Trigonal CdVBi2 from first principles

CdVBi2 was derived from CdTiBi2 (R-3m; itself made from ScN by substitution) by replacing Ti by V.

Method
Structure relaxed by PBEsol in the program VASP.

Computing times, on virtual CPUs of a shared server
Method | k-points | One run
PBEsol (VASP) | 12×12×12 | 4.5 min on 2 CPUs
One run is the wall time to compute the 4-atom cell from scratch, at fixed geometry with those k-points, plus any analysis of its bands, orbitals and charges, which differs between methods.

The density of states is a broadened average over interpolated bands, and can be 20% or more from the value at the Fermi level itself. The Fermi velocity is from interpolated bands, which at times puts it 10 to 20% too low.

Structure
The crystal is trigonal, R-3m (No. 166, hexagonal axes), with a = 3.521 Å, c = 26.828 Å. Its sites are V 3b (0, 0, 1/2); Cd 3a (0, 0, 0); Bi 6c (0, 0, 0.2378).

Stability
In PBEsol it is unstable against its elements.

Properties
Formation energy (eV/atom): PBEsol gives 0.284
Volume per atom (Å³): PBEsol gives 24.00
Density of states at E_F (states/eV per atom): PBEsol gives 0.70
Mean Fermi velocity (10⁵ m/s): PBEsol gives 3.5

It has no band gap in PBEsol, and the states at the Fermi level are mainly V d. Local-orbital PBE in the program CP2K disagrees on the volume per atom, giving 26.36 Å³. Local-orbital AM05 in the program SIESTA has no result, as it relaxes the parent to another structure. The machine-learned potential PET-OMat-S has no result, as it relaxes the crystal to another structure.